Mg3PbSe4 (Pmmm)

Mg3PbSe4 was built from Ca3PbSe4 (Pmmm) by replacing Ca by Mg.

Our DFT code relaxed the cell in r2SCAN, with our DFT code's soft PAW datasets, plane waves to 500 eV, Gaussian smearing of 0.1 eV. A copy was also relaxed with the hybrid HSE06 (our DFT code), PBEsol (our DFT code) and the machine-learned potential PET-OMat-S.

Computing times, on virtual CPUs of a shared Intel Xeon server
Method | k-points | One run
r2SCAN (our DFT code) | 9×6×4 | 1.8 min on 1 CPU
r2SCAN (VASP) | 9×6×4 | not given
PBEsol (our DFT code) | 9×6×4 | 76 s on 1 CPU
HSE06 (our DFT code) | 9×6×4 | 83 s on 6 CPUs
PET-OMat-S | n/a | under 1 s on 1 CPU
One run is the wall time to compute the 8-atom cell from scratch, at fixed geometry with those k-points, plus any analysis of its bands, orbitals and charges, which differs between methods.

Spin-orbit coupling is left out of the properties listed below, though the crystal holds Pb.

The crystal is orthorhombic (Pmmm). Its primitive cell in POSCAR format:
Mg3PbSe4
1.0
3.9705 0 0
0 5.7749 0
0 0 8.0524
Mg Se Pb
3 4 1
Direct
0 0 0
0.5 0.5 0.2406
0.5 0.5 0.7594
0 0.5 0
0 0.5 0.5
0.5 0 0.2234
0.5 0 0.7766
0 0 0.5

Mg has 6 Se at 2.68 to 2.89 Å; Pb has 6 Se at 2.89 to 2.98 Å.

Band gap (eV): r2SCAN gives 0.90, HSE06 gives 0.94, PBEsol gives 0.36
Formation energy (eV/atom): r2SCAN gives −1.189, HSE06 gives −1.128, PBEsol gives −1.017, PET-OMat-S gives −0.999
Volume per atom (Å³): r2SCAN gives 23.08, HSE06 gives 22.98, PBEsol gives 22.64, PET-OMat-S gives 23.50
Bulk modulus (GPa): PBEsol gives 61, PET-OMat-S gives 54
Harmonic-mean electron mass (m_e): r2SCAN gives 0.310, HSE06 gives 0.291, PBEsol gives 0.295
Harmonic-mean hole mass (m_e): r2SCAN gives 0.29, HSE06 gives 0.27, PBEsol gives 0.27
Shear modulus (GPa): PBEsol gives 36, PET-OMat-S gives 33
Debye temperature from elasticity (K): PBEsol gives 299, PET-OMat-S gives 289

In r2SCAN the gap is indirect; the valence edge is mainly Se p and Pb s; the conduction edge is mainly Mg s.

At 0 K, PBEsol finds no imaginary vibration at the zone centre.